Nb3Cr5 (Im-3m)

This crystal was built from V3Cr5 (Im-3m) by replacing V by Nb.

Structure relaxed by PBEsol in the program Quantum ESPRESSO. Also run on that structure: the hybrid HSE06 (VASP). Relaxed separately: the machine-learned potential PET-OMat-S and r2SCAN (GPAW).

Computing times, on virtual CPUs of a shared Intel Xeon server
Method | k-points | One run
PBEsol (Quantum ESPRESSO) | 10×10×10 | 94 s on 6 CPUs
MN15-L (VASP) | 10×10×10 | not given
r2SCAN (GPAW) | 10×10×10 | not given
HSE06 (VASP) | 8×8×8 | not given
RPA@PBEsol (VASP) | n/a | not given
PET-OMat-S | n/a | under 1 s on 1 CPU
One run is the wall time to compute the 8-atom cell from scratch, at fixed geometry with those k-points, plus any analysis of its bands, orbitals and charges, which differs between methods. HSE06 (VASP) takes its exact exchange from every second k-point along each axis. The RPA's time for a cell covers about twenty starts of its program, on the primitive cell and several k-meshes, which count as one run.

The properties listed below are for a state with no moment on Cr. HSE06 tends to make a metal's bands too wide and its moments too large, so a GGA is often nearer to measurement. The density of states is a broadened average over interpolated bands, and can be 20% or more from the value at the Fermi level itself.

Method | Formation energy (eV/atom) | Volume per atom (Å³) | Bulk modulus (GPa) | Density of states at E_F (states/eV per atom)
PBEsol | 0.096 | 13.58 | n/a | 0.65
HSE06 | n/a | n/a | n/a | 0.45
PET-OMat-S | 0.110 | 14.16 | 196 | n/a
r2SCAN | 0.270 | 13.90 | n/a | 0.64

It has no band gap in PBEsol, and the states at the Fermi level are mainly Cr d. It has none in HSE06 either.

At 0 K, PET-OMat-S finds no imaginary vibration in a supercell of 64 atoms. In PBEsol it is unstable against its elements. The RPA's numerical error is about 5 meV per atom in a crystal with a clear gap and 15 in one without (40 in a magnetic metal), or at times three times that, so it doesn't resolve smaller differences. Its formation energies count from magnetic elements whose own energies can be 0.1 to 0.2 eV per atom off. In RPA@PBEsol (VASP), at the PBEsol geometry and so with some strain energy, this crystal's formation energy from the elements is 0.087 eV/atom.

The crystal is cubic (Im-3m). Its primitive cell in POSCAR format:
Nb3Cr5
1.0
-3.0056 3.0056 3.0056
3.0056 -3.0056 3.0056
3.0056 3.0056 -3.0056
Nb Cr
3 5
Direct
0 0.5 0.5
0.5 0 0.5
0.5 0.5 0
0 0 0
0.5 0.5 0.5
0.5 0 0
0 0 0.5
0 0.5 0